Relaxed structures: KPF6

In KPF6, every P atom was replaced by As or Sb. Each began in the structure of KPF6, and the atoms and the lattice relaxed within its symmetry.

KPF6 (R-3), relaxed in optB88-vdW (VASP):
{"group": "R-3", "cell": {"a": 7.095, "c": 6.994}, "sites": [["F", "18f", 0.069, 0.8565, 0.6363], ["K", "3a", 0, 0, 0], ["P", "3b", 0, 0, 0.5]]}

KPF6 (R-3), relaxed in LAK (VASP):
{"group": "R-3", "cell": {"a": 6.963, "c": 6.926}, "sites": [["F", "18f", 0.0648, 0.8513, 0.6363], ["K", "3a", 0, 0, 0], ["P", "3b", 0, 0, 0.5]]}

KAsF6 (R-3), relaxed in PBEsol (our DFT code):
{"group": "R-3", "cell": {"a": 7.477, "c": 7.227}, "sites": [["As", "3b", 0, 0, 0.5], ["F", "18f", 0.0881, 0.8702, 0.6421], ["K", "3a", 0, 0, 0]]}

KAsF6 (R-3), relaxed in optB88-vdW (VASP):
{"group": "R-3", "cell": {"a": 7.278, "c": 7.136}, "sites": [["As", "3b", 0, 0, 0.5], ["F", "18f", 0.066, 0.844, 0.646], ["K", "3a", 0, 0, 0]]}

KAsF6 (R-3), relaxed in LAK (VASP):
{"group": "R-3", "cell": {"a": 7.131, "c": 7.062}, "sites": [["As", "3b", 0, 0, 0.5], ["F", "18f", 0.0633, 0.8403, 0.6457], ["K", "3a", 0, 0, 0]]}

KSbF6 (R-3), relaxed in r2SCAN (our DFT code) (doubtful: two programs disagree under PBEsol):
{"group": "R-3", "cell": {"a": 7.445, "c": 7.445}, "sites": [["F", "18f", 0.0634, 0.8345, 0.6513], ["K", "3a", 0, 0, 0], ["Sb", "3b", 0, 0, 0.5]]}

KSbF6 (R-3), relaxed in optB88-vdW (VASP):
{"group": "R-3", "cell": {"a": 7.422, "c": 7.377}, "sites": [["F", "18f", 0.0609, 0.8295, 0.6555], ["K", "3a", 0, 0, 0], ["Sb", "3b", 0, 0, 0.5]]}

KSbF6 (R-3), relaxed in LAK (VASP):
{"group": "R-3", "cell": {"a": 7.282, "c": 7.304}, "sites": [["F", "18f", 0.059, 0.8263, 0.6554], ["K", "3a", 0, 0, 0], ["Sb", "3b", 0, 0, 0.5]]}

KSbF6 (R-3), relaxed in MS-B86bl (VASP):
{"group": "R-3", "cell": {"a": 7.987, "c": 7.991}, "sites": [["F", "18f", 0.0982, 0.8752, 0.6416], ["K", "3a", 0, 0, 0], ["Sb", "3b", 0, 0, 0.5]]}

KAsF6 (R-3), held on the lattice of KPF6, relaxed in r2SCAN (our DFT code):
{"group": "R-3", "cell": {"a": 7.148, "c": 7.027}, "sites": [["As", "3b", 0, 0, 0.5], ["F", "18f", 0.0633, 0.8424, 0.6449], ["K", "3a", 0, 0, 0]]}

KAsF6 (R-3), held on the lattice of KPF6, relaxed in PBEsol (our DFT code):
{"group": "R-3", "cell": {"a": 7.303, "c": 7.072}, "sites": [["As", "3b", 0, 0, 0.5], ["F", "18f", 0.0719, 0.8521, 0.6451], ["K", "3a", 0, 0, 0]]}

KAsF6 (R-3), held on the lattice of KPF6, relaxed in optB88-vdW (VASP):
{"group": "R-3", "cell": {"a": 7.096, "c": 6.993}, "sites": [["As", "3b", 0, 0, 0.5], ["F", "18f", 0.0602, 0.835, 0.6488], ["K", "3a", 0, 0, 0]]}

KAsF6 (R-3), held on the lattice of KPF6, relaxed in LAK (VASP):
{"group": "R-3", "cell": {"a": 6.961, "c": 6.928}, "sites": [["As", "3b", 0, 0, 0.5], ["F", "18f", 0.0585, 0.8325, 0.6484], ["K", "3a", 0, 0, 0]]}

KAsF6 (R-3), held on the lattice of KPF6, relaxed in MS-B86bl (VASP):
{"group": "R-3", "cell": {"a": 7.646, "c": 7.391}, "sites": [["As", "3b", 0, 0, 0.5], ["F", "18f", 0.0858, 0.8706, 0.6401], ["K", "3a", 0, 0, 0]]}
